Relaxed structures: In2Te3

The crystal structure of In2Te3 was changed from F-43m to P3m1, R-3m or Imm2. The composition was held, and the atoms and the lattice relaxed within each structure's symmetry.

In2Te3 (F-43m), unstable to distortion according to a learned potential, relaxed in r2SCAN+D3(BJ) (our DFT code):
{"group": "F-43m", "cell": {"a": 18.637}, "sites": [["In", "24g", 0.0807, 0.25, 0.75], ["In", "48h", 0.0792, 0.0792, 0.2536], ["Te", "4a", 0, 0, 0], ["Te", "16e", 0.1566, 0.1566, 0.6566], ["Te", "16e", 0.1745, 0.1745, 0.3255], ["Te", "24f", 0, 0, 0.3486], ["Te", "48h", 0.0086, 0.1551, 0.8449]]}

In2Te3 (F-43m), unstable to distortion according to a learned potential, relaxed in rVV10 (our DFT code):
{"group": "F-43m", "cell": {"a": 18.856}, "sites": [["In", "24f", 0, 0, 0.1683], ["In", "48h", 0.0042, 0.1708, 0.6708], ["Te", "4c", 0.25, 0.25, 0.25], ["Te", "16e", 0.0735, 0.0735, 0.5735], ["Te", "16e", 0.0957, 0.0957, 0.9043], ["Te", "24g", 0.1018, 0.25, 0.75], ["Te", "48h", 0.0961, 0.0961, 0.2399]]}

In2Te3 (F-43m), unstable to distortion according to a learned potential, relaxed in BEEF-vdW (VASP):
{"group": "F-43m", "cell": {"a": 19.117}, "sites": [["In", "24g", 0.0813, 0.25, 0.75], ["In", "48h", 0.0793, 0.0793, 0.2537], ["Te", "4a", 0, 0, 0], ["Te", "16e", 0.1566, 0.1566, 0.6566], ["Te", "16e", 0.1743, 0.1743, 0.3257], ["Te", "24f", 0, 0, 0.3477], ["Te", "48h", 0.0081, 0.1557, 0.8443]]}

In2Te3 (F-43m), unstable to distortion according to a learned potential, relaxed in r2SCAN+rVV10 (our DFT code):
{"group": "F-43m", "cell": {"a": 18.612}, "sites": [["In", "24g", 0.0807, 0.25, 0.75], ["In", "48h", 0.0792, 0.0792, 0.2536], ["Te", "4a", 0, 0, 0], ["Te", "16e", 0.1563, 0.1563, 0.6563], ["Te", "16e", 0.1748, 0.1748, 0.3252], ["Te", "24f", 0, 0, 0.3491], ["Te", "48h", 0.0089, 0.1549, 0.8451]]}

In2Te3 (F-43m), unstable to distortion according to a learned potential, relaxed in vdW-DF-C09 (SIESTA):
{"group": "F-43m", "cell": {"a": 18.469}, "sites": [["In", "24g", 0.0823, 0.25, 0.75], ["In", "48h", 0.0793, 0.0793, 0.2545], ["Te", "4a", 0, 0, 0], ["Te", "16e", 0.1518, 0.1518, 0.6518], ["Te", "16e", 0.1782, 0.1782, 0.3218], ["Te", "24f", 0, 0, 0.3546], ["Te", "48h", 0.0115, 0.1523, 0.8477]]}

In2Te3 (P3m1), unstable to distortion according to a learned potential, relaxed in r2SCAN+D3(BJ) (our DFT code):
{"group": "P3m1", "cell": {"a": 4.475, "c": 10.598}, "sites": [["In", "1a", 0, 0, 0.972], ["In", "1c", "2/3", "1/3", 0.3799], ["Te", "1a", 0, 0, 0.2484], ["Te", "1b", "1/3", "2/3", 0.8552], ["Te", "1c", "2/3", "1/3", 0.6278]]}

In2Te3 (P3m1), unstable to distortion according to a learned potential, relaxed in rVV10 (our DFT code):
{"group": "P3m1", "cell": {"a": 4.538, "c": 10.85}, "sites": [["In", "1a", 0, 0, 0.9716], ["In", "1c", "2/3", "1/3", 0.3809], ["Te", "1a", 0, 0, 0.2499], ["Te", "1b", "1/3", "2/3", 0.8495], ["Te", "1c", "2/3", "1/3", 0.6314]]}

In2Te3 (P3m1), unstable to distortion according to a learned potential, relaxed in BEEF-vdW (VASP):
{"group": "P3m1", "cell": {"a": 4.594, "c": 10.896}, "sites": [["In", "1a", 0, 0, 0.9707], ["In", "1c", "2/3", "1/3", 0.3803], ["Te", "1a", 0, 0, 0.251], ["Te", "1b", "1/3", "2/3", 0.8526], ["Te", "1c", "2/3", "1/3", 0.6289]]}

In2Te3 (P3m1), unstable to distortion according to a learned potential, relaxed in r2SCAN+rVV10 (our DFT code):
{"group": "P3m1", "cell": {"a": 4.466, "c": 10.611}, "sites": [["In", "1a", 0, 0, 0.9722], ["In", "1c", "2/3", "1/3", 0.3801], ["Te", "1a", 0, 0, 0.2483], ["Te", "1b", "1/3", "2/3", 0.8547], ["Te", "1c", "2/3", "1/3", 0.628]]}

In2Te3 (P3m1), unstable to distortion according to a learned potential, relaxed in vdW-DF-C09 (SIESTA):
{"group": "P3m1", "cell": {"a": 4.393, "c": 10.919}, "sites": [["In", "1a", 0, 0, 0.9743], ["In", "1c", "2/3", "1/3", 0.3833], ["Te", "1a", 0, 0, 0.2493], ["Te", "1b", "1/3", "2/3", 0.8453], ["Te", "1c", "2/3", "1/3", 0.6311]]}

In2Te3 (R-3m), relaxed in vdW-DF-C09 (SIESTA):
{"group": "R-3m", "cell": {"a": 4.3, "c": 28.356}, "sites": [["In", "6c", 0, 0, 0.4011], ["Te", "3a", 0, 0, 0], ["Te", "6c", 0, 0, 0.2115]]}

In2Te3 (Imm2), relaxed in r2SCAN+D3(BJ) (our DFT code):
{"group": "Imm2", "cell": {"a": 4.385, "b": 13.199, "c": 6.257}, "sites": [["In", "4d", 0, 0.16, 0.2393], ["Te", "2a", 0, 0, 0.9624], ["Te", "4d", 0, 0.3496, 0.0296]]}

In2Te3 (Imm2), relaxed in rVV10 (our DFT code):
{"group": "Imm2", "cell": {"a": 4.455, "b": 13.324, "c": 6.268}, "sites": [["In", "4d", 0, 0.3398, 0.7613], ["Te", "2b", 0, 0.5, 0.0493], ["Te", "4d", 0, 0.1456, 0.9639]]}

In2Te3 (Imm2), relaxed in BEEF-vdW (VASP):
{"group": "Imm2", "cell": {"a": 4.494, "b": 13.509, "c": 6.42}, "sites": [["In", "4d", 0, 0.3399, 0.7608], ["Te", "2b", 0, 0.5, 0.0351], ["Te", "4d", 0, 0.1508, 0.9715]]}

In2Te3 (Imm2), relaxed in r2SCAN+rVV10 (our DFT code):
{"group": "Imm2", "cell": {"a": 4.38, "b": 13.18, "c": 6.243}, "sites": [["In", "4d", 0, 0.34, 0.2392], ["Te", "2b", 0, 0.5, 0.9607], ["Te", "4d", 0, 0.1498, 0.0306]]}

In2Te3 (Imm2), relaxed in vdW-DF-C09 (SIESTA):
{"group": "Imm2", "cell": {"a": 4.343, "b": 13.081, "c": 6.167}, "sites": [["In", "4d", 0, 0.1603, 0.7626], ["Te", "2a", 0, 0, 0.0558], ["Te", "4d", 0, 0.3575, 0.9594]]}
